Relaxed structures: MnCo2Ni4Pt

In MnCo2Ni4Pt, every Ni atom was replaced by Fe, Cu or Pd. Each began in the structure of MnCo2Ni4Pt, and the atoms and the lattice relaxed within its symmetry.

MnCo2Cu4Pt (Fmm2), spin-polarized, relaxed in PBEsol (VASP):
{"group": "Fmm2", "cell": {"a": 5.076, "b": 8.395, "c": 8.963}, "sites": [["Co", "8c", 0, 0.2494, 0.8363], ["Cu", "8b", 0.25, 0.25, 0.0897], ["Cu", "8d", 0.249, 0, 0.7458], ["Mn", "4a", 0, 0, 0.992], ["Pt", "4a", 0, 0, 0.4945]]}

MnCo2Pd4Pt (Fmm2), spin-polarized, relaxed in PBEsol (VASP):
{"group": "Fmm2", "cell": {"a": 5.373, "b": 8.744, "c": 9.301}, "sites": [["Co", "8c", 0, 0.2454, 0.3325], ["Mn", "4a", 0, 0, 0.9988], ["Pd", "8b", 0.25, 0.25, 0.0808], ["Pd", "8d", 0.2474, 0, 0.7537], ["Pt", "4a", 0, 0, 0.4973]]}

MnCo2Cu4Pt (Fmm2), held on the lattice of MnCo2Ni4Pt, spin-polarized, relaxed in r2SCAN (VASP):
{"group": "Fmm2", "cell": {"a": 5.078, "b": 8.287, "c": 8.886}, "sites": [["Co", "8c", 0, 0.2488, 0.3348], ["Cu", "8b", 0.25, 0.25, 0.0895], ["Cu", "8d", 0.2483, 0, 0.7462], ["Mn", "4a", 0, 0, 0.9939], ["Pt", "4a", 0, 0, 0.4953]]}

MnCo2Cu4Pt (Fmm2), held on the lattice of MnCo2Ni4Pt, spin-polarized, relaxed in PBEsol (VASP):
{"group": "Fmm2", "cell": {"a": 5.047, "b": 8.209, "c": 8.766}, "sites": [["Co", "8c", 0, 0.2479, 0.8353], ["Cu", "8b", 0.25, 0.25, 0.089], ["Cu", "8d", 0.2499, 0, 0.7465], ["Mn", "4a", 0, 0, 0.9932], ["Pt", "4a", 0, 0, 0.4953]]}
